Relaxed structures: In4Ga4P3As5

One point defect at a time was put into In4Ga4P3As5: Ga vacancy (site 3 of 4); As-on-In antisite (site 4 of 4). The perfect cell has 32 atoms. Its lattice was held, and the atoms relaxed.

In4Ga4P3As5 (Pm), relaxed in r2SCAN:
{"group": "Pm", "cell": {"a": 9.751, "b": 4.08, "c": 9.847, "beta": 92.75}, "sites": [["As", "1a", 0.0955, 0, 0.7675], ["As", "1a", 0.5141, 0, 0.8711], ["As", "1b", 0.2848, 0.5, 0.1163], ["As", "1b", 0.3528, 0.5, 0.4995], ["As", "1b", 0.7522, 0.5, 0.5915], ["Ga", "1a", 0.4269, 0, 0.0993], ["Ga", "1a", 0.8334, 0, 0.173], ["Ga", "1b", 0.1607, 0.5, 0.3259], ["Ga", "1b", 0.5796, 0.5, 0.4004], ["In", "1a", 0.336, 0, 0.6632], ["In", "1a", 0.9126, 0, 0.5644], ["In", "1b", 0.0833, 0.5, 0.9288], ["In", "1b", 0.674, 0.5, 0.845], ["P", "1a", 0.026, 0, 0.3362], ["P", "1a", 0.6108, 0, 0.2704], ["P", "1b", 0.8534, 0.5, 0.0435]]}

In4Ga4P3As5 (Pm), relaxed in PBEsol:
{"group": "Pm", "cell": {"a": 9.718, "b": 4.068, "c": 9.808, "beta": 92.76}, "sites": [["As", "1a", 0.0954, 0, 0.7671], ["As", "1a", 0.5145, 0, 0.8712], ["As", "1b", 0.285, 0.5, 0.1166], ["As", "1b", 0.3523, 0.5, 0.4995], ["As", "1b", 0.7518, 0.5, 0.5917], ["Ga", "1a", 0.4271, 0, 0.0999], ["Ga", "1a", 0.8333, 0, 0.1727], ["Ga", "1b", 0.1596, 0.5, 0.326], ["Ga", "1b", 0.5792, 0.5, 0.3999], ["In", "1a", 0.3363, 0, 0.6633], ["In", "1a", 0.9122, 0, 0.5639], ["In", "1b", 0.0836, 0.5, 0.9287], ["In", "1b", 0.6746, 0.5, 0.8454], ["P", "1a", 0.0257, 0, 0.336], ["P", "1a", 0.6113, 0, 0.2707], ["P", "1b", 0.854, 0.5, 0.0436]]}

A neutral Ga vacancy (site 3 of 4) in In4Ga4P3As5 (Pm), 32-atom cell, relaxed in r2SCAN:
31
Lattice="0 -8.16 0 9.8467 0 0.0074 -0.4752 4.08 9.7391" pbc="T T T"
In 4.224 -4.189 0.932
In 4.224 0.109 0.932
P 9.347 -6.12 1.437
P 9.367 -2.04 1.427
Ga 8.043 -4.072 1.649
Ga 8.043 -0.008 1.649
As 3.895 -2.04 2.398
As 4.101 -6.12 2.698
In 1.47 -6.12 3.094
In 1.374 -2.04 3.197
P 6.967 -4.025 3.784
P 6.967 -0.055 3.784
Ga 5.707 -2.04 4.083
As 1.039 -4.112 4.737
As 1.039 0.032 4.737
Ga 8.551 -4.083 5.539
Ga 8.551 0.003 5.539
As 4.739 2.04 6.115
As 4.597 -2.04 6.299
In 3.042 -4.158 6.46
In 3.042 0.078 6.46
As 8.344 -2.04 6.957
As 8.325 2.04 6.97
Ga 6.215 -2.04 8.187
Ga 6.129 2.04 8.158
As 1.88 -4.072 8.808
As 1.88 -0.008 8.808
In 0.24 -2.04 8.911
In 0.258 2.04 8.914
P 6.042 -4.077 9.5
P 6.042 -0.003 9.5

A neutral Ga vacancy (site 3 of 4) in In4Ga4P3As5 (Pm), 32-atom cell, relaxed in PBEsol:
31
Lattice="0 -8.1367 0 9.8081 0 0.0066 -0.4741 4.0683 9.7064" pbc="T T T"
In 4.219 -4.196 0.955
In 4.219 0.127 0.955
P 9.321 -6.102 1.418
P 9.321 -2.034 1.44
Ga 8.011 -4.065 1.656
Ga 8.011 -0.003 1.656
As 3.885 -2.034 2.409
As 4.151 -6.102 2.784
In 1.486 -6.102 3.062
In 1.365 -2.034 3.201
P 6.876 -4.102 3.761
P 6.876 0.034 3.761
Ga 5.746 -2.034 4.06
As 1.025 -4.116 4.722
As 1.025 0.048 4.722
Ga 8.484 -4.088 5.498
Ga 8.484 0.019 5.498
As 4.766 2.034 5.994
As 4.58 -2.034 6.262
In 3.031 -4.171 6.437
In 3.031 0.103 6.437
As 8.301 -2.034 6.907
As 8.29 2.034 6.958
Ga 6.084 2.034 8.12
Ga 6.183 -2.034 8.162
As 1.889 -4.058 8.787
As 1.889 -0.01 8.787
In 0.232 -2.034 8.86
In 0.254 2.034 8.905
P 6.015 -4.065 9.468
P 6.015 -0.003 9.468

A neutral As-on-In antisite (site 4 of 4) in In4Ga4P3As5 (Pm), 32-atom cell, relaxed in r2SCAN:
32
Lattice="0 -8.16 0 9.8467 0 0.0074 -0.4752 4.08 9.7391" pbc="T T T"
In 4.259 -4.118 0.866
In 4.259 0.038 0.866
P 9.334 -2.04 1.429
P 9.214 -6.12 1.513
Ga 8.009 -4.054 1.634
Ga 8.009 -0.026 1.634
As 3.919 -2.04 2.392
As 4.013 -6.12 2.477
As 1.321 -6.12 3.111
In 1.387 -2.04 3.136
P 7.014 -4.043 3.823
P 7.014 -0.037 3.823
Ga 5.81 -6.12 4.064
Ga 5.678 -2.04 4.118
As 1.036 -4.164 4.673
As 1.036 0.084 4.673
Ga 8.604 -4.084 5.596
Ga 8.604 0.004 5.596
As 4.582 -2.04 6.308
As 4.664 2.04 6.272
In 3.006 -4.121 6.464
In 3.006 0.041 6.464
As 8.406 -2.04 6.992
As 8.373 2.04 6.976
Ga 6.243 -2.04 8.167
Ga 6.237 2.04 8.167
As 1.855 -4.066 8.816
As 1.855 -0.014 8.816
In 0.276 2.04 8.938
In 0.236 -2.04 9.031
P 6.067 -4.091 9.467
P 6.067 0.011 9.467

A neutral As-on-In antisite (site 4 of 4) in In4Ga4P3As5 (Pm), 32-atom cell, relaxed in PBEsol:
32
Lattice="0 -8.1367 0 9.8081 0 0.0066 -0.4741 4.0683 9.7064" pbc="T T T"
In 4.241 -4.108 0.865
In 4.241 0.04 0.865
P 9.295 -2.034 1.419
P 9.187 -6.102 1.502
Ga 7.982 -4.044 1.625
Ga 7.982 -0.024 1.625
As 3.902 -2.034 2.383
As 3.968 -6.102 2.485
As 1.333 -6.102 3.094
In 1.379 -2.034 3.122
P 6.984 -4.033 3.802
P 6.984 -0.035 3.802
Ga 5.792 -6.102 4.058
Ga 5.66 -2.034 4.105
As 1.036 -4.149 4.655
As 1.036 0.081 4.655
Ga 8.569 -4.075 5.573
Ga 8.569 0.007 5.573
As 4.565 -2.034 6.29
As 4.646 2.034 6.256
In 2.992 -4.107 6.437
In 2.992 0.039 6.437
As 8.372 -2.034 6.961
As 8.336 2.034 6.955
Ga 6.219 -2.034 8.146
Ga 6.207 2.034 8.154
As 1.849 -4.053 8.785
As 1.849 -0.015 8.785
In 0.276 2.034 8.908
In 0.231 -2.034 8.996
P 6.04 -4.075 9.44
P 6.04 0.006 9.44
